Relaxed structures: Ga2TeSe2

Biaxial strain was applied to Ga2TeSe2 in the (001) plane. Positive strain is tensile. Indices refer to the conventional cell of the ordered crystal (P1). The atoms and the rest of the lattice relaxed, so that the only stress is the imposed one.

Ga2TeSe2 (P1), relaxed in r2SCAN (VASP):
10
Lattice="-3.5958 -6.0653 0.013 6.9276 0.0224 0.0094 -1.0313 1.9561 6.5773" pbc="T T T"
Ga -2.728 -5.623 0.063
Te -1.34 -3.441 0.681
Se 1.846 -5.393 0.813
Se 2.025 -1.431 0.874
Ga -1.511 -3.345 3.311
Ga 5.447 0.414 3.265
Te 2.876 -3.33 4.037
Se -0.351 -1.462 4.141
Se 3.098 0.589 4.056
Ga 3.157 0.673 6.529

Ga2TeSe2 (P1), -2.4% biaxial strain in the (001) plane, relaxed in r2SCAN (VASP):
10
Lattice="-3.5101 -5.9189 0.0161 6.7613 0.0226 0.0111 -1.0044 1.9032 6.6225" pbc="T T T"
Ga -2.66 -5.494 0.058
Te -1.246 -3.362 0.698
Se 1.784 -5.224 0.829
Se 1.955 -1.458 0.882
Ga -1.472 -3.265 3.323
Ga 5.309 0.417 3.275
Te 2.783 -3.199 4.086
Se 2.987 0.528 4.091
Se -0.301 -1.414 4.18
Ga 3.088 0.64 6.562

Ga2TeSe2 (P1), -2.4% biaxial strain in the (001) plane, relaxed in PBEsol (GPAW):
10
Lattice="-3.4437 -5.8342 0.0051 6.6702 0.0004 0.0003 -1.0076 1.9013 6.5661" pbc="T T T"
Ga -2.578 -5.407 0.039
Te -1.116 -3.301 0.657
Se 1.766 -5.106 0.78
Se 1.925 -1.479 0.933
Ga 5.207 0.404 3.236
Ga -1.461 -3.22 3.266
Te 2.704 -3.104 4.014
Se 2.869 0.448 4.026
Se -0.274 -1.385 4.195
Ga 3.046 0.626 6.491

Ga2TeSe2 (P1), +1.2% biaxial strain in the (001) plane, relaxed in r2SCAN (VASP):
10
Lattice="-3.6395 -6.1373 0.0116 7.0108 0.0233 0.0099 -1.0433 1.981 6.5552" pbc="T T T"
Ga -2.759 -5.695 0.067
Te -1.391 -3.482 0.671
Se 1.881 -5.479 0.804
Se 2.068 -1.418 0.88
Ga -1.533 -3.38 3.302
Ga 5.513 0.415 3.257
Te 2.924 -3.398 4.018
Se 3.154 0.626 4.039
Se -0.382 -1.483 4.123
Ga 3.195 0.689 6.512

Ga2TeSe2 (P1), +1.2% biaxial strain in the (001) plane, relaxed in PBEsol (GPAW):
10
Lattice="-3.5707 -6.0494 -0.003 6.9164 0.0003 0.0023 -1.0428 1.9795 6.4969" pbc="T T T"
Ga -2.687 -5.602 0.052
Te -1.263 -3.424 0.632
Se 1.851 -5.355 0.753
Se 2.023 -1.448 0.919
Ga -1.511 -3.334 3.25
Ga 5.417 0.409 3.22
Te 2.853 -3.297 3.945
Se 3.045 0.545 3.977
Se -0.335 -1.448 4.119
Ga 3.151 0.671 6.447

Ga2TeSe2 (P1), +2.4% biaxial strain in the (001) plane, relaxed in r2SCAN (VASP):
10
Lattice="-3.6827 -6.21 0.0108 7.0939 0.0237 0.0086 -1.0569 2.0065 6.5335" pbc="T T T"
Ga -2.793 -5.764 0.072
Te -1.447 -3.522 0.662
Se 1.915 -5.567 0.795
Se 2.111 -1.4 0.885
Ga 5.583 0.413 3.247
Ga -1.554 -3.418 3.294
Te 2.974 -3.469 3.997
Se 3.212 0.662 4.019
Se -0.415 -1.505 4.11
Ga 3.23 0.706 6.49

Ga2TeSe2 (P1), +2.4% biaxial strain in the (001) plane, relaxed in PBEsol (GPAW):
10
Lattice="-3.613 -6.1211 -0.0056 6.9983 0.0004 0.002 -1.0552 2.0058 6.4787" pbc="T T T"
Ga -2.719 -5.669 0.056
Te -1.318 -3.461 0.621
Se 1.887 -5.441 0.744
Se 2.068 -1.427 0.927
Ga -1.532 -3.373 3.241
Ga 5.484 0.406 3.214
Te 2.903 -3.371 3.927
Se 3.101 0.581 3.961
Se -0.367 -1.472 4.102
Ga 3.186 0.692 6.431

Ga2TeSe2 (P1), +2.4% biaxial strain in the (001) plane, other dimensions held, relaxed in r2SCAN (VASP):
10
Lattice="-3.6827 -6.2101 0.0137 7.094 0.0236 0.0098 -1.056 2.0027 6.5765" pbc="T T T"
Ga -2.792 -5.764 0.07
Te -1.448 -3.522 0.674
Se 1.92 -5.57 0.812
Se 2.115 -1.397 0.883
Ga -1.557 -3.422 3.313
Ga 5.582 0.411 3.268
Te 2.974 -3.475 4.033
Se -0.423 -1.509 4.136
Se 3.213 0.663 4.052
Ga 3.235 0.705 6.53

Ga2TeSe2 (P1), +2.4% biaxial strain in the (001) plane, other dimensions held, relaxed in PBEsol (GPAW):
10
Lattice="-3.613 -6.1211 -0.0002 6.9984 0.0003 0 -1.0573 2.0012 6.5189" pbc="T T T"
Ga -2.718 -5.669 0.056
Te -1.32 -3.462 0.635
Se 1.892 -5.444 0.76
Se 2.073 -1.426 0.921
Ga 5.482 0.403 3.23
Ga -1.537 -3.376 3.261
Te 2.9 -3.375 3.96
Se 3.102 0.582 3.99
Se -0.379 -1.476 4.131
Ga 3.189 0.689 6.465
